Magnetic moments of Er2RuNi3 (P63/mmc)

The starting structure is that of DyRu2 (P63/mmc), with Dy replaced by Er, and the Ru on one of its sites replaced by Ni.

VASP relaxed the atoms and the lattice in PBE, with PBE PAW potentials (Ni_pv, Ru_pv, Er_3), a 520 eV cutoff, Gaussian smearing of 0.1 eV and 6×6×3 k-points along the computed cell's own vectors. The spins are collinear and spin–orbit coupling is left out, so no moment has an orbital part. An atom's moment is the part within a sphere round it, so the atoms' moments needn't add up to the cell's.

Computing times, on virtual CPUs of a shared server
Method | k-points | Work | Runs | Total CPU time
PBE (VASP) | 6×6×3 | 1 cell of 12 atoms, relaxed | 6 | 5.2 h
A total includes any relaxation, mostly from another method's geometry, and further runs for band edges, spin states, other properties or references, whose cells and meshes can differ.

The 4f electrons of Er are frozen in the core, as in Er³⁺, so no computed moment includes theirs. By Hund's rules the free ion has 9 μB, from spin and orbit together, and a crystal's field can lower that. The PBE formation energy is against the pure elements, each relaxed by the same method, and has no fitted corrections. In a test on known compounds, such values lay typically 0.05 eV per atom from measured enthalpies, and over 0.18 in one case of ten. It doesn't show whether the crystal is stable against other compounds.

The crystal is hexagonal (P63/mmc). Its 12-atom cell in JSON:
{"lattice_angstrom": [[5.0366, 0.0, 0.0], [-2.5183, 4.3618, 0.0], [0.0, 0.0, 8.5659]], "species": ["Ni", "Ni", "Ni", "Ni", "Ni", "Ni", "Ru", "Ru", "Er", "Er", "Er", "Er"], "fractional": [[0.8327, 0.1673, 0.25], [0.8327, 0.6654, 0.25], [0.3346, 0.1673, 0.25], [0.1673, 0.8327, 0.75], [0.1673, 0.3346, 0.75], [0.6654, 0.8327, 0.75], [0.0, 0.0, 0.5], [0.0, 0.0, 0.0], [0.3333, 0.6667, 0.4345], [0.6667, 0.3333, 0.5655], [0.6667, 0.3333, 0.9345], [0.3333, 0.6667, 0.0655]]}

Spin moments in μB, without the 4f electrons of Er, in the same order of atoms:
PBE: 0.00 0.00 0.00 0.00 0.00 0.00 0.00 0.00 0.00 0.00 0.00 0.00

Net spin moment of the 12-atom cell, without the 4f electrons of Er: PBE gives 0.00 μB
Formation energy: PBE gives −0.423 eV/atom
Volume: PBE gives 15.68 Å³ per atom

In PBE the state given has no atom with a moment of 0.1 μB or more, and no gap or one of under 0.1 eV. Its spins started with sizes of 1.5 μB on Ni. The crystal was first relaxed from a start with parallel spins, and two other patterns of signs were then tried at that geometry. Both ended with much the same moments as the first. An order that wasn't tried may lie lower. The relaxation kept the symmetry of the atoms and their starting spins. Any distortions of under 0.02 Å were then averaged out.